Computed properties of GdAgGe (P63/mmc)

GdAgGe was modelled from GdCuGe (P63/mmc) by replacing Cu by Ag.

The geometry is from PBEsol (VASP, 500 eV cutoff) under symmetry constraints. Values from the machine-learned potential PET-OMat-S follow a separate relaxation.

Computing times, on virtual CPUs of a shared Intel Xeon server
Method | k-points | One run
PBEsol (VASP) | 11×11×6 | 3.3 min on 16 CPUs
PET-OMat-S | n/a | under 1 s on 1 CPU
One run is the wall time to compute the 6-atom cell from scratch, at fixed geometry with those k-points, plus any analysis of its bands, orbitals and charges, which differs between methods.

A machine-learned potential finds that this structure, once disturbed, distorts and gains at least 27 meV per atom. PBEsol: Without U the 4f levels lie too near the Fermi level. The density of states is a broadened average over interpolated bands, and can be 20% or more from the value at the Fermi level itself. The spins were started parallel, and another order may lie lower.

Hexagonal, P63/mmc (No. 194), with a = 4.432 Å, c = 7.391 Å
Ag 2c (1/3, 2/3, 1/4)
Ge 2d (2/3, 1/3, 1/4)
Gd 2a (0, 0, 0)

At 0 K, PET-OMat-S finds it unstable, with imaginary vibration at the zone centre (down to 82i cm⁻¹).

Property | PBEsol | PET-OMat-S
Formation energy (eV/atom) | −0.640 | −0.601
Spin moment per atom (μB) | 2.35 | n/a
Volume per atom (Å³) | 20.96 | 22.08
Bulk modulus (GPa) | n/a | 73
Density of states at E_F (states/eV per atom) | 0.26 | n/a

It has no band gap in PBEsol, and the states at the Fermi level are mainly Gd d, Gd f and Ge p.

A sample of this composition has been made, with a cell that fits P-62m (Ram et al., 2023).